Computed properties of La3PbS4 (Pm-3m)

This crystal was modelled from LaS (Fm-3m) by replacing 25% of the La by Pb in an ordered pattern.

How was it computed?
PBEsol: plane-wave DFT (VASP), gave the structure
PET-OMAD-S: machine-learned potential, relaxed for itself

Computing times, on virtual CPUs of a shared Intel Xeon server
Method | k-points | One run
PBEsol (VASP) | 7×7×7 | 2.5 min on 1 CPU
PET-OMAD-S | n/a | under 1 s on 1 CPU
One run is the wall time to compute the 8-atom cell from scratch, at fixed geometry with those k-points, plus any analysis of its bands, orbitals and charges, which differs between methods.

The formation energy's elemental references include the S8 molecule. The thermal expansion is from quasi-harmonic theory to first order, for the perfect crystal. Against 85 measured crystals, PBEsol's mean coefficient was typically 8% off in insulators and 12% in metals, mostly too low, and one time in ten a quarter off or more. The phonons were computed in supercells, with k-meshes of their own and a smearing of 0.3 eV. The heat capacity is that of harmonic phonons and any free electrons at the static lattice, with the work of expansion. Against 97 measured crystals, PBEsol's heat capacity was typically 1.5% off, and one time in ten 5% or more.

Where are the atoms?
The crystal is cubic, Pm-3m (No. 221), with a = 5.834 Å. Its sites are S 1b (1/2, 1/2, 1/2), 3d (0, 0, 1/2); Pb 1a (0, 0, 0); La 3c (0, 1/2, 1/2).

What does the calculation predict?
Formation energy (eV/atom): PBEsol gives −1.785, PET-OMAD-S gives −1.699
Volume per atom (Å³): PBEsol gives 24.82, PET-OMAD-S gives 24.85
Mean linear thermal expansion coefficient at 300 K (10⁻⁶/K): PBEsol gives 11.9
Heat capacity at constant pressure at 300 K (J/(K·mol of atoms)): PBEsol gives 24.4

It has no band gap in PBEsol, and the states at the Fermi level are mainly La d, La f and Pb p.

What is known of its stability?
At 0 K, PBEsol finds no imaginary vibration at the zone centre.